Crystal record: Na2MgSnCl6 (R3)

This crystal was built from Na2CdSnCl6 (R3) by replacing Cd by Mg.

Method
PBEsol: plane-wave DFT (GPAW), gave the structure
G0W0@HSE06: many-body GW (VASP), at the PBEsol geometry
PET-OMat-S: machine-learned potential, relaxed for itself
HSE06: hybrid DFT (VASP), at the PBEsol geometry

Computing times, on virtual CPUs of a shared Intel Xeon server
Method | k-points | One run
PBEsol (GPAW) | 5×5×5 | 3.5 min on 2 CPUs
HSE06 (VASP) | 6×6×6 | not given
DD-r2SCANH (VASP) | 3×3×3 | not given
G0W0@HSE06 (VASP) | 2×2×2 | not given
evGW0@r2SCAN (VASP) | 2×2×2 | not given
PET-OMat-S | n/a | under 1 s on 1 CPU
One run is the wall time to compute the 10-atom cell from scratch, at fixed geometry with those k-points, plus any analysis of its bands, orbitals and charges, which differs between methods. HSE06 (VASP) takes its exact exchange from every second k-point along each axis. One run of DD-r2SCANH (VASP) leaves out the run for its permittivity.

The G0W0@HSE06 gap is rough, as its basis and k-mesh aren't fully converged.

Structure
Trigonal, R3 (No. 146, hexagonal axes), with a = 6.856 Å, c = 18.263 Å
Na 3a (0, 0, 0.9995), 3a (0, 0, 0.4922)
Cl 9b (0.3416, 0.0396, 0.0984), 9b (0.3233, 0.3731, 0.2732)
Mg 3a (0, 0, 0.6944)
Sn 3a (0, 0, 0.1987)

Na has 6 Cl at 2.73 to 2.88 Å; Mg has 6 Cl at 2.49 to 2.55 Å; Sn has 6 Cl at 2.76 to 2.88 Å.

Properties
Property | Method and value
Band gap (eV) | PBEsol gives 3.53, G0W0@HSE06 gives 5.96, HSE06 gives 4.55
Formation energy (eV/atom) | PBEsol gives −1.618, PET-OMat-S gives −1.736
Volume per atom (Å³) | PBEsol gives 24.78, PET-OMat-S gives 26.06
Bulk modulus (GPa) | PBEsol gives 30, PET-OMat-S gives 28
Shear modulus (GPa) | PBEsol gives 11, PET-OMat-S gives 11
Debye temperature from elasticity (K) | PBEsol gives 234, PET-OMat-S gives 231
Highest TO phonon at Γ (cm⁻¹) | PBEsol gives 249, PET-OMat-S gives 241

In PBEsol the gap is nearly direct; the valence edge is mainly Cl p and Sn s. The self-consistent evGW0@r2SCAN in the program VASP gives a band gap of 5.92 eV.

Stability
At 0 K, PBEsol finds no imaginary vibration at the zone centre.